Computed properties of Sc2Si4O11 (P-1)

The starting structure is that of Al2Si4O11 (P-1), with Al replaced by Sc.

Method
We optimised the atoms and lattice with plane-wave r2SCAN+D3(BJ) in VASP, keeping the symmetry. We then ran G0W0@HSE06 (VASP) on the result.

Computing times, on virtual CPUs of a shared AMD EPYC server
Method | k-points | One run
r2SCAN+D3(BJ) (VASP) | 5×5×2 | not given
r2SCAN+D3(BJ) (GPAW) | 5×5×2 | 37 min on 8 CPUs
r2SCAN+rVV10 (VASP) | 5×5×2 | not given
TASK (VASP) | 5×5×2 | not given
DSH (VASP) | 3×3×1 | not given
HSE06+D3(BJ) (VASP) | 3×3×1 | not given
G0W0@HSE06 (VASP) | 3×3×1 | not given
evGW@r2SCAN (VASP) | 3×3×1 | not given
G0W0+BSE (VASP) | 4×4×2 | not given
One run is the wall time to compute the 17-atom cell from scratch, at fixed geometry with those k-points, plus any analysis of its bands, orbitals and charges, which differs between methods. One run of DSH (VASP) leaves out the run for its permittivity. The time of a method with +BSE in its name includes its semilocal bands and screening, but not the run whose gap it borrows.

A machine-learned potential finds that this structure, once disturbed, distorts and gains at least 16 meV per atom. The G0W0@HSE06 gap is rough, as its basis and k-mesh aren't fully converged.

Structure
data_Sc2Si4O11
_symmetry_space_group_name_H-M 'P-1'
_symmetry_Int_Tables_number 2
_cell_length_a 5.288
_cell_length_b 5.293
_cell_length_c 9.828
_cell_angle_alpha 88.16
_cell_angle_beta 81.14
_cell_angle_gamma 63.36
loop_
_atom_site_label
_atom_site_fract_x
_atom_site_fract_y
_atom_site_fract_z
O1 0.5 0.5 0
O2 0.3904 0.0025 0.1451
O3 0.0374 0.4273 0.8542
O4 0.4018 0.1967 0.6289
O5 0.1045 0.3097 0.3718
O6 0.1035 0.8141 0.337
Si1 0.7022 0.0179 0.6905
Si2 0.059 0.3736 0.6893
Sc1 0.7019 0.7015 0.0001

Properties
Band gap (eV): r2SCAN+D3(BJ) gives 4.73, G0W0@HSE06 gives 7.70
Formation energy (eV/atom): r2SCAN+D3(BJ) gives −3.183
Volume per atom (Å³): r2SCAN+D3(BJ) gives 14.28
Harmonic-mean electron mass (m_e): r2SCAN+D3(BJ) gives 1.615

In r2SCAN+D3(BJ) the gap is direct; the valence edge is mainly O p; the conduction edge is mainly Sc d. evGW@r2SCAN tends to overestimate gaps. The self-consistent evGW@r2SCAN in the program VASP gives a band gap of 8.29 eV. Excitons were added by the Bethe-Salpeter equation (G0W0+BSE, in VASP), on PBEsol bands moved rigidly to the gap of G0W0@HSE06. In tests, such excitons' binding energies lay up to 35% above those of published calculations. The ions are held still. In a polar crystal their screening weakens the real binding, at times severalfold if it is well under 1 eV. The equation's k-mesh and limited bands can put its refractive index 5% off, or 10% near the absorption edge. Too narrow a borrowed gap puts the excitons too low by as much, and an index too high. In G0W0+BSE, the lowest direct exciton's binding energy is 1.73 eV, the lowest bright exciton's energy is 6.33 eV and the mean refractive index at 589 nm is 1.62. The binding energy counts from the smallest direct gap, and that exciton is dark or weak.

Stability
At 0 K, the machine-learned potential SevenNet-l3i5+D3(BJ) finds it unstable, with imaginary vibration at the zone centre (down to 133i cm⁻¹).